Relaxed structures: Mg2Sc3Ag3

One point defect at a time was put into Mg2Sc3Ag3: Ag-on-Mg antisite; Ag-on-Sc antisite (next to 6 Ag, 4 Mg and 4 Sc); Mg-on-Ag antisite (8-fold site). The perfect cell has 32 atoms. Its lattice was held, and the atoms relaxed.

Mg2Sc3Ag3 (P-1), relaxed in r2SCAN:
{"group": "P-1", "cell": {"a": 3.374, "b": 4.925, "c": 10.316, "alpha": 103.81, "beta": 99.41, "gamma": 90.0}, "sites": [["Ag", "1e", 0.5, 0.5, 0], ["Ag", "2i", 0.3786, 0.8787, 0.7569], ["Mg", "2i", 0.2359, 0.2359, 0.4718], ["Sc", "1a", 0, 0, 0], ["Sc", "2i", 0.1205, 0.6207, 0.2413]]}

A neutral Ag-on-Mg antisite in Mg2Sc3Ag3 (P-1), 32-atom cell, relaxed in r2SCAN:
32
Lattice="-6.7485 4.9251 -0.0002 -6.7485 -4.9251 0.0002 1.6871 2.4622 9.8744" pbc="T T T"
Sc -10.085 0 0.017
Sc -6.745 -0.003 0.01
Sc -3.423 0.004 0.013
Sc -6.748 -2.414 2.394
Ag -11.838 -0.001 2.363
Ag -1.66 0.001 2.358
Sc -6.75 2.414 2.378
Sc -10.124 2.461 2.367
Sc -3.373 2.463 2.367
Ag -8.433 -0.001 2.507
Ag -5.063 0.001 2.502
Mg -6.752 4.921 4.642
Mg -10.202 -0.005 4.664
Mg -3.294 -0.001 4.661
Ag -6.746 -0.002 4.88
Mg -5.108 -2.373 5.206
Mg -8.391 2.366 5.183
Mg -5.113 2.366 5.174
Mg -1.633 2.556 5.188
Sc -5.081 0.011 7.449
Ag -10.11 2.461 7.449
Ag -3.376 2.465 7.412
Sc -8.413 0.001 7.456
Sc -1.704 0.001 7.478
Ag -0.013 2.427 7.527
Ag -6.748 2.5 7.492
Sc -5.049 4.916 7.471
Ag -6.742 4.972 9.839
Ag -3.373 4.967 9.849
Sc -5.053 -2.458 9.859
Ag -6.739 -0.044 9.85
Ag -3.391 -0.036 9.858

A neutral Ag-on-Sc antisite (next to 6 Ag, 4 Mg and 4 Sc) in Mg2Sc3Ag3 (P-1), 32-atom cell, relaxed in r2SCAN:
32
Lattice="-6.7485 4.9251 -0.0002 -6.7485 -4.9251 0.0002 1.6871 2.4622 9.8744" pbc="T T T"
Ag -8.423 -2.46 0.045
Ag -5.072 -2.47 0.045
Sc -10.099 0.01 0.042
Sc -3.388 0.008 0.032
Ag -11.854 -0.009 2.345
Sc -6.748 2.446 2.347
Sc -6.739 -2.45 2.427
Ag -8.417 -0.003 2.444
Ag -5.096 0.001 2.407
Ag -1.633 -0.007 2.396
Sc -10.142 2.472 2.377
Sc -3.369 2.451 2.37
Mg -3.389 0.001 4.648
Mg -10.154 0.003 4.666
Mg -6.708 0.002 4.713
Mg -6.735 4.927 4.701
Mg -8.439 2.455 5.155
Mg -1.701 2.472 5.158
Mg -5.043 -2.413 5.319
Mg -5.055 2.422 5.287
Ag -5.06 -0.013 7.373
Sc -8.331 -0.013 7.513
Sc -1.802 -0.009 7.501
Ag -10.027 2.348 7.492
Ag -0.093 2.348 7.465
Ag -6.825 2.544 7.459
Ag -3.299 2.546 7.471
Sc -5.059 4.913 7.505
Sc -5.071 -2.395 9.789
Sc -5.06 2.415 9.807
Ag -6.738 4.955 9.839
Ag -3.391 4.974 9.852

A neutral Mg-on-Ag antisite (8-fold site) in Mg2Sc3Ag3 (P-1), 32-atom cell, relaxed in r2SCAN:
32
Lattice="-6.7485 4.9251 -0.0002 -6.7485 -4.9251 0.0002 1.6871 2.4622 9.8744" pbc="T T T"
Ag -8.427 -2.471 0
Ag -5.079 -2.322 0.078
Ag -5.075 2.322 0.078
Sc -6.786 -2.543 2.386
Ag -11.812 0.009 2.436
Ag -8.306 0.003 2.408
Mg -5.063 -0.002 2.448
Ag -1.816 0.002 2.394
Sc -10.088 2.38 2.355
Sc -6.777 2.548 2.384
Sc -3.347 2.549 2.379
Mg -10.103 0.006 4.678
Mg -6.769 4.925 4.688
Mg -6.818 0 4.768
Mg -3.3 -0.005 4.756
Mg -5.061 -2.442 5.122
Mg -5.05 2.442 5.159
Mg -8.436 2.46 5.194
Mg -1.697 2.464 5.242
Ag -10.145 2.462 7.384
Ag -6.738 2.457 7.406
Ag 0.037 2.459 7.422
Sc -8.459 0.02 7.53
Sc -5.052 -0.019 7.501
Sc -1.687 -0.025 7.532
Ag -3.397 2.455 7.462
Sc -5.049 4.938 7.483
Sc -5.121 2.463 9.817
Sc -1.638 2.463 9.811
Sc -11.77 2.463 9.852
Sc -8.466 2.461 9.852
Ag -6.725 4.938 9.861
